Relaxed structures: La2ScAlO6

One point defect at a time was put into La2ScAlO6: O vacancy; Sc-on-La antisite. The perfect cell has 30 atoms. Its lattice was held, and the atoms relaxed.

A neutral O vacancy in La2ScAlO6 (R-3), 30-atom cell, relaxed in PBE (VASP):
29
Lattice="-5.6151 0 0 -2.8076 -4.8628 0 0 0 13.5337" pbc="T T T"
La -5.623 -3.223 1.105
O -2.439 -3.1 1.058
O -4.361 -1.133 1.224
O -1.672 -0.469 1.186
Al -2.808 -1.631 2.258
O -3.938 -2.797 3.307
O -1.251 -2.132 3.302
O -3.179 -0.157 3.44
La -5.603 -0.047 3.417
Sc -5.582 -3.27 4.513
La -2.774 -1.625 5.634
O -5.206 -1.527 5.625
O -4.269 -4.398 5.67
O -7.19 -3.764 5.771
Al -5.595 -0.015 6.776
O -1.2 -1.115 7.819
O -3.145 -3.366 7.933
La -5.588 -3.2 7.9
Sc -2.832 -1.605 9.031
O -5.337 -4.678 10.034
La -2.847 -4.814 10.113
O -4.535 -2.073 10.161
O -1.615 -2.697 10.295
Al -5.645 -3.232 11.268
O -4.067 -3.747 12.27
O -6.749 -4.405 12.351
La -2.807 -1.651 12.443
O -5.978 -1.774 12.476
Sc -5.616 -0.006 13.527

A neutral Sc-on-La antisite in La2ScAlO6 (R-3), 30-atom cell, relaxed in PBE (VASP) (doubtful: the cell, or its vacuum, may be too small for this result):
30
Lattice="-5.6151 0 0 -2.8076 -4.8628 0 0 0 13.5337" pbc="T T T"
Sc 0 0 0.11
La -5.615 -3.242 1.035
O -2.345 -3.095 1.088
O -4.315 -1.284 1.088
O -1.762 -0.484 1.088
Al -2.808 -1.621 2.253
O -3.747 -2.983 3.388
O -1.158 -1.754 3.388
O -3.517 -0.126 3.388
Sc 0 0 3.921
Sc -5.615 -3.242 4.408
O -4.312 -4.453 5.581
O -7.316 -3.764 5.581
La -2.808 -1.621 5.587
O -5.217 -1.508 5.581
Al 0 0 6.805
O -3.21 -3.309 7.815
O -1.144 -1.126 7.815
O -4.068 -0.428 7.815
La -5.615 -3.242 7.982
Sc -2.808 -1.621 9.014
O -5.223 -4.772 10.142
O -7.136 -2.816 10.142
O -4.486 -2.138 10.142
La 0 0 10.25
Al -5.615 -3.242 11.275
O -6.778 -4.349 12.353
O -4.075 -3.696 12.353
O -5.992 -1.681 12.353
La -2.808 -1.621 12.5
